Monoclinic BaBi2Co2O7 from first principles

The starting structure is that of BaSb2Al2O7 (R32), with Al replaced by Co, and Sb replaced by Bi.

Method
VASP relaxed the atoms and the lattice in PBE+U, with PBE PAW potentials (O, Co, Ba_sv_GW, Bi), a 520 eV cutoff, Gaussian smearing of 0.05 eV, U = 3.32 eV on Co d and 4×4×3 k-points along the computed cell's own vectors. r2SCAN was run once at that geometry, with no U, from the same starting spins. The spins are collinear and spin–orbit coupling is left out, so no moment has an orbital part. An atom's moment is the part within a sphere round it, so the atoms' moments needn't add up to the cell's. In a test, such moments on V to Ni lay typically 0.2 to 0.4 μB from measured ordered moments. In a test, a search of spin orders like the one below ended with antiparallel spins for three in four known antiferromagnets, and with parallel ones for seven in eight ferromagnets.

Computing times, on virtual CPUs of a shared Intel Xeon server
Method | k-points | Work | Runs | Total CPU time
PBE+U (VASP) | 4×4×3 | 1 cell of 24 atoms, relaxed | 48 | 55 h
r2SCAN (VASP) | 4×4×3 | 1 cell of 24 atoms, fixed geometry | 1 | 96 min
A total includes any relaxation, mostly from another method's geometry, and further runs for band edges, spin states, other properties or references, whose cells and meshes can differ.

A machine-learned potential finds that the relaxed structure, once disturbed, distorts and gains about 14 meV per atom or more. The PBE+U formation energy is against the pure elements, each relaxed by the same method but with no U on Co. It includes the fitted corrections of Wang et al. (2021) that the Materials Project uses: −0.687 eV for each O and −1.638 eV for each Co. In a test on known compounds, such values lay typically 0.05 eV per atom from measured enthalpies, and over 0.18 in one case of ten. It doesn't show whether the crystal is stable against other compounds.

Structure
The crystal is monoclinic (C2). Its 24-atom cell in JSON:
{"lattice_angstrom": [[5.425, 0.0, 0.0], [2.7125, -1.672, -7.8112], [0.0, 10.1839, -0.0302]], "species": ["O", "O", "O", "O", "O", "O", "O", "O", "O", "O", "O", "O", "O", "O", "Co", "Co", "Co", "Co", "Ba", "Ba", "Bi", "Bi", "Bi", "Bi"], "fractional": [[0.0204, 0.3085, 0.9216], [0.4595, 0.2931, 0.7278], [0.0548, 0.2295, 0.5379], [0.2526, 0.7069, 0.7722], [0.8289, 0.6915, 0.5784], [0.16, 0.0, 0.0], [0.7844, 0.7705, 0.9621], [0.5204, 0.3085, 0.4216], [0.9595, 0.2931, 0.2278], [0.5548, 0.2295, 0.0379], [0.7526, 0.7069, 0.2722], [0.3289, 0.6915, 0.0784], [0.66, 0.0, 0.5], [0.2844, 0.7705, 0.4621], [0.3956, 0.2229, 0.5572], [0.1185, 0.7771, 0.9428], [0.8956, 0.2229, 0.0572], [0.6185, 0.7771, 0.4428], [0.7573, 0.5, 0.75], [0.2573, 0.5, 0.25], [0.0227, 0.8726, 0.6363], [0.3952, 0.1274, 0.8637], [0.5227, 0.8726, 0.1363], [0.8952, 0.1274, 0.3637]]}

Spin moments in μB, in the same order of atoms:
PBE+U: −0.16 0.26 0.16 0.26 −0.16 0.00 0.16 0.16 −0.26 −0.16 −0.26 0.16 0.00 −0.16 2.95 2.95 −2.95 −2.95 0.00 0.00 0.00 0.00 0.00 0.00
r2SCAN: −0.17 0.30 0.19 0.30 −0.17 0.00 0.19 0.17 −0.30 −0.19 −0.30 0.17 0.00 −0.19 2.89 2.89 −2.89 −2.89 0.00 0.00 0.01 0.01 −0.01 −0.01

Results
Net spin moment of the 24-atom cell: PBE+U gives 0.00 μB, r2SCAN gives 0.00 μB
Formation energy: PBE+U gives −1.735 eV/atom
Volume: PBE+U gives 17.99 Å³ per atom

In PBE+U the state given has antiparallel spins that cancel, and a gap at the computed k-points. Its spins started with sizes of 4 μB on Co. The cell was doubled to hold this order. The crystal was first relaxed from a start with parallel spins, and two other patterns of signs were then tried at that geometry. The lower lay 224 meV per atom of Co below the first state, so it was relaxed in its turn and is the one given. The first had parallel spins, with a net moment of 16.00 μB for this cell. An order that wasn't tried may lie lower. The relaxation kept the symmetry of the atoms and their starting spins. Any distortions of under 0.02 Å were then averaged out. The crystal started in the space group R32 and ended in C2. That change may belong to this one state at 0 K, and need not be seen in a sample.